Relaxed structures: ScPt

In ScPt, every Sc atom was replaced by Al or Zn. Each began in the structure of ScPt, and the atoms and the lattice relaxed within its symmetry.

ScPt (Pm-3m), relaxed in optB88-vdW (CP2K):
{"group": "Pm-3m", "cell": {"a": 3.293}, "sites": [["Pt", "1a", 0, 0, 0], ["Sc", "1b", 0.5, 0.5, 0.5]]}

AlPt (Pm-3m), relaxed in optB88-vdW (CP2K):
{"group": "Pm-3m", "cell": {"a": 3.094}, "sites": [["Al", "1b", 0.5, 0.5, 0.5], ["Pt", "1a", 0, 0, 0]]}

ZnPt (Pm-3m), unstable to distortion according to a learned potential, relaxed in PBEsol (VASP):
{"group": "Pm-3m", "cell": {"a": 3.035}, "sites": [["Pt", "1a", 0, 0, 0], ["Zn", "1b", 0.5, 0.5, 0.5]]}

ZnPt (Pm-3m), unstable to distortion according to a learned potential, relaxed in LDA (GPAW):
{"group": "Pm-3m", "cell": {"a": 3.001}, "sites": [["Pt", "1a", 0, 0, 0], ["Zn", "1b", 0.5, 0.5, 0.5]]}

ZnPt (Pm-3m), unstable to distortion according to a learned potential, relaxed in r2SCAN (VASP):
{"group": "Pm-3m", "cell": {"a": 3.05}, "sites": [["Pt", "1a", 0, 0, 0], ["Zn", "1b", 0.5, 0.5, 0.5]]}

ZnPt (Pm-3m), unstable to distortion according to a learned potential, relaxed in optB88-vdW (CP2K):
{"group": "Pm-3m", "cell": {"a": 3.09}, "sites": [["Pt", "1a", 0, 0, 0], ["Zn", "1b", 0.5, 0.5, 0.5]]}

AlPt (Pm-3m), held on the lattice of ScPt, relaxed in PBEsol (VASP):
{"group": "Pm-3m", "cell": {"a": 3.26}, "sites": [["Al", "1b", 0.5, 0.5, 0.5], ["Pt", "1a", 0, 0, 0]]}

AlPt (Pm-3m), held on the lattice of ScPt, relaxed in LDA (GPAW):
{"group": "Pm-3m", "cell": {"a": 3.227}, "sites": [["Al", "1b", 0.5, 0.5, 0.5], ["Pt", "1a", 0, 0, 0]]}

AlPt (Pm-3m), held on the lattice of ScPt, relaxed in r2SCAN (VASP):
{"group": "Pm-3m", "cell": {"a": 3.288}, "sites": [["Al", "1b", 0.5, 0.5, 0.5], ["Pt", "1a", 0, 0, 0]]}

AlPt (Pm-3m), held on the lattice of ScPt, relaxed in optB88-vdW (CP2K):
{"group": "Pm-3m", "cell": {"a": 3.294}, "sites": [["Al", "1b", 0.5, 0.5, 0.5], ["Pt", "1a", 0, 0, 0]]}
